Relaxed structures: TaNbMoMn

Films of TaNbMoMn with (110) faces were cut to different thicknesses. Each has the bulk's composition, and bare surfaces. The in-plane lattice was held at the bulk's, and all atoms relaxed.

TaNbMoMn (F-43m), relaxed in PBEsol:
{"group": "F-43m", "cell": {"a": 6.235}, "sites": [["Mn", "4d", 0.25, 0.25, 0.75], ["Mo", "4c", 0.25, 0.25, 0.25], ["Nb", "4b", 0, 0, 0.5], ["Ta", "4a", 0, 0, 0]]}

The (110) surface of TaNbMoMn (F-43m), 4.4 Å film, relaxed in r2SCAN:
8
Lattice="6.2786 0 0 0 4.4396 0 0 0 15.2045" pbc="T T F"
Mo 4.683 0 6.478
Nb 0.047 2.22 6.556
Ta 3.078 2.22 6.601
Mn 1.61 0 6.799
Mn 4.749 2.22 8.405
Nb 3.186 0 8.648
Ta 6.217 0 8.603
Mo 1.544 2.22 8.727

The (110) surface of TaNbMoMn (F-43m), 4.4 Å film, relaxed in PBEsol:
8
Lattice="6.2352 0 0 0 4.409 0 0 0 15.2045" pbc="T T F"
Mo 4.654 0 6.498
Nb 0.041 2.204 6.565
Ta 3.062 2.204 6.599
Mn 1.596 0 6.804
Mn 4.713 2.204 8.4
Nb 3.158 0 8.639
Ta 6.18 0 8.606
Mo 1.537 2.204 8.707

The (110) surface of TaNbMoMn (F-43m), 6.6 Å film, spin-polarized, relaxed in r2SCAN:
12
Lattice="6.2786 0 0 0 4.4396 0 0 0 17.409" pbc="T T F"
Mn 1.576 0 6.485
Mo 4.705 0 6.527
Ta 3.182 2.22 6.514
Nb 6.233 2.22 6.48
Nb 3.189 0 8.704
Ta 6.223 0 8.704
Mo 1.577 2.22 8.704
Mn 4.707 2.22 8.704
Mn 1.576 0 10.924
Mo 4.705 0 10.882
Ta 3.182 2.22 10.895
Nb 6.233 2.22 10.929

The (110) surface of TaNbMoMn (F-43m), 6.6 Å film, spin-polarized, relaxed in PBEsol:
12
Lattice="6.2352 0 0 0 4.409 0 0 0 17.409" pbc="T T F"
Mo 4.673 0 6.534
Ta 3.121 2.204 6.528
Nb 6.231 2.204 6.51
Mn 1.568 0 6.615
Nb 3.151 0 8.704
Ta 6.198 0 8.704
Mo 1.561 2.204 8.704
Mn 4.669 2.204 8.704
Mn 1.568 0 10.794
Mo 4.673 0 10.875
Ta 3.121 2.204 10.881
Nb 6.231 2.204 10.899

The (110) surface of TaNbMoMn (F-43m), 8.8 Å film, relaxed in r2SCAN:
16
Lattice="6.2786 0 0 0 4.4396 0 0 0 19.6135" pbc="T T F"
Mo 4.707 0 6.468
Nb 0.027 2.22 6.524
Ta 3.121 2.22 6.552
Mn 1.585 0 6.685
Mn 4.703 2.22 8.64
Nb 3.138 0 8.688
Ta 6.266 0 8.677
Mo 1.566 2.22 8.728
Mo 4.705 0 10.885
Ta 3.127 2.22 10.937
Nb 6.278 2.22 10.926
Mn 1.563 0 10.974
Mn 4.724 2.22 12.928
Nb 3.167 0 13.09
Ta 6.261 0 13.061
Mo 1.568 2.22 13.145

The (110) surface of TaNbMoMn (F-43m), 8.8 Å film, relaxed in PBEsol:
16
Lattice="6.2352 0 0 0 4.409 0 0 0 19.6135" pbc="T T F"
Mo 4.674 0 6.516
Nb 0.02 2.204 6.543
Ta 3.102 2.204 6.564
Mn 1.574 0 6.712
Mn 4.671 2.204 8.649
Nb 3.118 0 8.694
Ta 6.226 0 8.688
Mo 1.556 2.204 8.738
Mo 4.674 0 10.876
Nb 0 2.204 10.92
Ta 3.108 2.204 10.925
Mn 1.554 0 10.964
Mn 4.692 2.204 12.902
Ta 6.22 0 13.05
Nb 3.138 0 13.071
Mo 1.556 2.204 13.098

The (110) surface of TaNbMoMn (F-43m), 11.0 Å film, spin-polarized, relaxed in r2SCAN:
20
Lattice="6.2786 0 0 0 4.4396 0 0 0 21.818" pbc="T T F"
Mn 1.58 0 6.446
Mo 4.702 0 6.5
Ta 3.195 2.22 6.508
Nb 6.22 2.22 6.474
Mn 4.71 2.22 8.641
Nb 3.168 0 8.686
Ta 6.243 0 8.678
Mo 1.572 2.22 8.663
Mn 1.569 0 10.909
Mo 4.71 0 10.909
Ta 3.152 2.22 10.909
Nb 6.273 2.22 10.909
Nb 3.168 0 13.132
Ta 6.243 0 13.14
Mo 1.572 2.22 13.155
Mn 4.71 2.22 13.177
Mo 4.702 0 15.318
Ta 3.195 2.22 15.31
Nb 6.22 2.22 15.344
Mn 1.58 0 15.372

The (110) surface of TaNbMoMn (F-43m), 11.0 Å film, spin-polarized, relaxed in PBEsol:
20
Lattice="6.2352 0 0 0 4.409 0 0 0 21.818" pbc="T T F"
Mo 4.674 0 6.543
Nb 6.227 2.204 6.535
Mn 1.571 0 6.625
Ta 3.125 2.204 6.552
Nb 3.131 0 8.719
Ta 6.22 0 8.716
Mo 1.558 2.204 8.695
Mn 4.674 2.204 8.662
Mn 1.557 0 10.909
Mo 4.674 0 10.909
Nb 0.005 2.204 10.909
Ta 3.11 2.204 10.909
Nb 3.131 0 13.099
Ta 6.22 0 13.102
Mo 1.558 2.204 13.123
Mn 4.674 2.204 13.156
Mn 1.571 0 15.193
Mo 4.674 0 15.275
Ta 3.125 2.204 15.266
Nb 6.227 2.204 15.283
